Relaxed structures: Nb7Co6

In Nb7Co6, every Nb atom was replaced by Zr or Ta. Each began in the structure of Nb7Co6, and the atoms and the lattice relaxed within its symmetry.

Nb7Co6 (R-3m), relaxed in r2SCAN (VASP):
{"group": "R-3m", "cell": {"a": 4.969, "c": 26.027}, "sites": [["Co", "18h", 0.0088, 0.5044, 0.4119], ["Nb", "3a", 0, 0, 0], ["Nb", "6c", 0, 0, 0.1659], ["Nb", "6c", 0, 0, 0.3462], ["Nb", "6c", 0, 0, 0.4496]]}

Zr7Co6 (R-3m), relaxed in PBE (VASP):
{"group": "R-3m", "cell": {"a": 5.262, "c": 26.539}, "sites": [["Co", "18h", 0.0037, 0.5019, 0.4122], ["Zr", "3a", 0, 0, 0], ["Zr", "6c", 0, 0, 0.1675], ["Zr", "6c", 0, 0, 0.3381], ["Zr", "6c", 0, 0, 0.4449]]}

Zr7Co6 (R-3m), relaxed in r2SCAN (VASP):
{"group": "R-3m", "cell": {"a": 5.264, "c": 26.193}, "sites": [["Co", "18h", 0.0023, 0.5012, 0.4124], ["Zr", "3a", 0, 0, 0], ["Zr", "6c", 0, 0, 0.1675], ["Zr", "6c", 0, 0, 0.3365], ["Zr", "6c", 0, 0, 0.4437]]}

Zr7Co6 (R-3m), relaxed in RPBE (SIESTA):
{"group": "R-3m", "cell": {"a": 5.301, "c": 26.901}, "sites": [["Co", "18h", 0.0051, 0.5026, 0.4121], ["Zr", "3a", 0, 0, 0], ["Zr", "6c", 0, 0, 0.1669], ["Zr", "6c", 0, 0, 0.3386], ["Zr", "6c", 0, 0, 0.4452]]}

Ta7Co6 (R-3m), relaxed in PBE (VASP):
{"group": "R-3m", "cell": {"a": 4.961, "c": 26.247}, "sites": [["Co", "18h", 0.0074, 0.5037, 0.4119], ["Ta", "3a", 0, 0, 0], ["Ta", "6c", 0, 0, 0.1663], ["Ta", "6c", 0, 0, 0.3456], ["Ta", "6c", 0, 0, 0.4498]]}

Ta7Co6 (R-3m), relaxed in RPBE (SIESTA):
{"group": "R-3m", "cell": {"a": 4.993, "c": 26.534}, "sites": [["Co", "18h", 0.0077, 0.5039, 0.4116], ["Ta", "3a", 0, 0, 0], ["Ta", "6c", 0, 0, 0.166], ["Ta", "6c", 0, 0, 0.3458], ["Ta", "6c", 0, 0, 0.4501]]}

Zr7Co6 (R-3m), held on the lattice of Nb7Co6, relaxed in PBEsol (GPAW):
{"group": "R-3m", "cell": {"a": 4.917, "c": 25.776}, "sites": [["Co", "18h", 0.0053, 0.5027, 0.4116], ["Zr", "3a", 0, 0, 0], ["Zr", "6c", 0, 0, 0.1673], ["Zr", "6c", 0, 0, 0.3426], ["Zr", "6c", 0, 0, 0.4463]]}

Zr7Co6 (R-3m), held on the lattice of Nb7Co6, relaxed in PBE (VASP):
{"group": "R-3m", "cell": {"a": 4.973, "c": 26.049}, "sites": [["Co", "18h", 0.0052, 0.5026, 0.4117], ["Zr", "3a", 0, 0, 0], ["Zr", "6c", 0, 0, 0.1673], ["Zr", "6c", 0, 0, 0.3419], ["Zr", "6c", 0, 0, 0.4462]]}

Zr7Co6 (R-3m), held on the lattice of Nb7Co6, relaxed in r2SCAN (VASP):
{"group": "R-3m", "cell": {"a": 4.969, "c": 26.028}, "sites": [["Co", "18h", 0.0049, 0.5024, 0.4115], ["Zr", "3a", 0, 0, 0], ["Zr", "6c", 0, 0, 0.1673], ["Zr", "6c", 0, 0, 0.3414], ["Zr", "6c", 0, 0, 0.4456]]}

Zr7Co6 (R-3m), held on the lattice of Nb7Co6, relaxed in RPBE (SIESTA):
{"group": "R-3m", "cell": {"a": 5.006, "c": 26.412}, "sites": [["Co", "18h", 0.0063, 0.5031, 0.4114], ["Zr", "3a", 0, 0, 0], ["Zr", "6c", 0, 0, 0.1669], ["Zr", "6c", 0, 0, 0.3427], ["Zr", "6c", 0, 0, 0.4467]]}
